Relaxed structures: Ru3CoAgAl4

Biaxial strain was applied to Ru3CoAgAl4 in the (001) plane. Positive strain is tensile. Indices refer to the conventional cell of the ordered crystal (Fmm2). The atoms and the rest of the lattice relaxed, so that the only stress is the imposed one.

Ru3CoAgAl4 (Fmm2), spin-polarized, relaxed in r2SCAN:
{"group": "Fmm2", "cell": {"a": 4.404, "b": 13.098, "c": 8.669}, "sites": [["Ag", "4a", 0, 0, 0.3454], ["Al", "8c", 0, 0.1632, 0.8213], ["Al", "8c", 0, 0.1666, 0.5095], ["Co", "4a", 0, 0, 0.01], ["Ru", "4a", 0, 0, 0.6649], ["Ru", "8c", 0, 0.1687, 0.1591]]}

Ru3CoAgAl4 (Fmm2), spin-polarized, relaxed in PBEsol:
{"group": "Fmm2", "cell": {"a": 4.396, "b": 13.04, "c": 8.572}, "sites": [["Ag", "4a", 0, 0, 0.3436], ["Al", "8c", 0, 0.1622, 0.8238], ["Al", "8c", 0, 0.1656, 0.5089], ["Co", "4a", 0, 0, 0.0067], ["Ru", "4a", 0, 0, 0.6645], ["Ru", "8c", 0, 0.1684, 0.1599]]}

Ru3CoAgAl4 (Fmm2), +1.2% biaxial strain in the (001) plane, spin-polarized, relaxed in r2SCAN:
{"group": "Fmm2", "cell": {"a": 4.457, "b": 13.256, "c": 8.528}, "sites": [["Ag", "4a", 0, 0, 0.3439], ["Al", "8c", 0, 0.1635, 0.8226], ["Al", "8c", 0, 0.1664, 0.5083], ["Co", "4a", 0, 0, 0.0102], ["Ru", "4a", 0, 0, 0.6664], ["Ru", "8c", 0, 0.1691, 0.1588]]}

Ru3CoAgAl4 (Fmm2), +1.2% biaxial strain in the (001) plane, spin-polarized, relaxed in PBEsol:
{"group": "Fmm2", "cell": {"a": 4.449, "b": 13.196, "c": 8.435}, "sites": [["Ag", "4a", 0, 0, 0.3422], ["Al", "8c", 0, 0.1625, 0.8249], ["Al", "8c", 0, 0.1655, 0.5078], ["Co", "4a", 0, 0, 0.0072], ["Ru", "4a", 0, 0, 0.666], ["Ru", "8c", 0, 0.1687, 0.1596]]}

Ru3CoAgAl4 (Fmm2), +2.4% biaxial strain in the (001) plane, spin-polarized, relaxed in r2SCAN:
{"group": "Fmm2", "cell": {"a": 4.51, "b": 13.413, "c": 8.408}, "sites": [["Ag", "4a", 0, 0, 0.6574], ["Al", "8c", 0, 0.1637, 0.1762], ["Al", "8c", 0, 0.1663, 0.4929], ["Co", "4a", 0, 0, 0.9896], ["Ru", "4a", 0, 0, 0.3321], ["Ru", "8c", 0, 0.1695, 0.8414]]}

Ru3CoAgAl4 (Fmm2), +2.4% biaxial strain in the (001) plane, spin-polarized, relaxed in PBEsol:
{"group": "Fmm2", "cell": {"a": 4.502, "b": 13.353, "c": 8.317}, "sites": [["Ag", "4a", 0, 0, 0.3409], ["Al", "8c", 0, 0.1628, 0.8258], ["Al", "8c", 0, 0.1654, 0.5067], ["Co", "4a", 0, 0, 0.0075], ["Ru", "4a", 0, 0, 0.6676], ["Ru", "8c", 0, 0.169, 0.1595]]}

Ru3CoAgAl4 (Fmm2), +3.6% biaxial strain in the (001) plane, spin-polarized, relaxed in r2SCAN:
{"group": "Fmm2", "cell": {"a": 4.563, "b": 13.57, "c": 8.301}, "sites": [["Ag", "4a", 0, 0, 0.6586], ["Al", "8c", 0, 0.1639, 0.1752], ["Al", "8c", 0, 0.1662, 0.4939], ["Co", "4a", 0, 0, 0.9896], ["Ru", "4a", 0, 0, 0.3305], ["Ru", "8c", 0, 0.1698, 0.8415]]}

Ru3CoAgAl4 (Fmm2), +3.6% biaxial strain in the (001) plane, spin-polarized, relaxed in PBEsol:
{"group": "Fmm2", "cell": {"a": 4.554, "b": 13.509, "c": 8.216}, "sites": [["Ag", "4a", 0, 0, 0.3398], ["Al", "8c", 0, 0.163, 0.8266], ["Al", "8c", 0, 0.1654, 0.5057], ["Co", "4a", 0, 0, 0.0076], ["Ru", "4a", 0, 0, 0.669], ["Ru", "8c", 0, 0.1693, 0.1595]]}

Ru3CoAgAl4 (Fmm2), +3.6% biaxial strain in the (001) plane, other dimensions held, spin-polarized, relaxed in r2SCAN:
{"group": "Fmm2", "cell": {"a": 4.563, "b": 13.57, "c": 8.669}, "sites": [["Ag", "4a", 0, 0, 0.6566], ["Al", "8c", 0, 0.1634, 0.1787], ["Al", "8c", 0, 0.1663, 0.4902], ["Co", "4a", 0, 0, 0.9874], ["Ru", "4a", 0, 0, 0.3336], ["Ru", "8c", 0, 0.1696, 0.8423]]}

Ru3CoAgAl4 (Fmm2), +3.6% biaxial strain in the (001) plane, other dimensions held, spin-polarized, relaxed in PBEsol:
{"group": "Fmm2", "cell": {"a": 4.554, "b": 13.509, "c": 8.572}, "sites": [["Ag", "4a", 0, 0, 0.3417], ["Al", "8c", 0, 0.1623, 0.8233], ["Al", "8c", 0, 0.1654, 0.5087], ["Co", "4a", 0, 0, 0.0121], ["Ru", "4a", 0, 0, 0.666], ["Ru", "8c", 0, 0.1691, 0.1582]]}
